Trigonal Hf3MoSe6 from first principles

Hf3MoSe6 was built from Zr3CrSe6 (R-3) by replacing Cr by Mo, then replacing Zr by Hf.

Method
The geometry is from r2SCAN (VASP, 450 eV cutoff) under symmetry constraints. Values from PBEsol (VASP) and the machine-learned potential SevenNet-l3i5 follow a separate relaxation.

Computing times, on virtual CPUs of a shared Intel Xeon server
Method | k-points | One run
r2SCAN (VASP) | 6×6×6 | not given
r2SCAN (GPAW) | 6×6×6 | 8.9 min on 8 CPUs
PBEsol (VASP) | 6×6×6 | not given
TM (VASP) | 6×6×6 | not given
HSE06 (VASP) | 4×4×4 | not given
SevenNet-l3i5 | n/a | under 1 s on 1 CPU
PBEsol+DMFT (w2dynamics) | 6×6×6 | not given
One run is the wall time to compute the 10-atom cell from scratch, at fixed geometry with those k-points, plus any analysis of its bands, orbitals and charges, which differs between methods. DMFT's k-points and times are for primitive cells, which can have fewer atoms, and one run covers its bands and all the iterations of its loop.

r2SCAN tends to overstate a metal's moments. The density of states is a broadened average over interpolated bands, and can be 20% or more from the value at the Fermi level itself. The spins were started parallel, and another order may lie lower.

Structure
data_Hf3MoSe6
_symmetry_space_group_name_H-M 'R-3'
_symmetry_Int_Tables_number 148
_cell_length_a 6.457
_cell_length_b 6.457
_cell_length_c 18.366
_cell_angle_alpha 90
_cell_angle_beta 90
_cell_angle_gamma 120
loop_
_atom_site_label
_atom_site_fract_x
_atom_site_fract_y
_atom_site_fract_z
Mo1 0 0 0
Se1 0.001 0.3386 0.0793
Hf1 0 0 0.5
Hf2 0 0 0.1652

Properties
Property | Method and value
Formation energy (eV/atom) | r2SCAN gives −1.234, PBEsol gives −1.087, SevenNet-l3i5 gives −1.090
Spin moment per atom (μB) | r2SCAN gives 0.16, PBEsol gives 0.04
Volume per atom (Å³) | r2SCAN gives 22.10, PBEsol gives 20.92, SevenNet-l3i5 gives 22.16
Bulk modulus (GPa) | SevenNet-l3i5 gives 71
Density of states at E_F (states/eV per atom) | r2SCAN gives 0.43, PBEsol gives 0.51

It has no band gap in r2SCAN, and the states at the Fermi level are mainly Hf d and Mo d. Dynamical mean-field theory (PBEsol+DMFT in w2dynamics; U = 3.2 eV and J = 0.53 eV on Mo d; a static U of 3 eV on Se p) describes the paramagnet at 600 K. Such results depend on U and J, and some true Mott insulators stay metals. The paramagnet is a metal whose quasiparticles are damped, so its mass enhancement is rough. It has a mass enhancement of 2.0 and unscreened d moments of up to 1.1 μB.

Stability
At 0 K, SevenNet-l3i5 finds no imaginary vibration in a supercell of 80 atoms.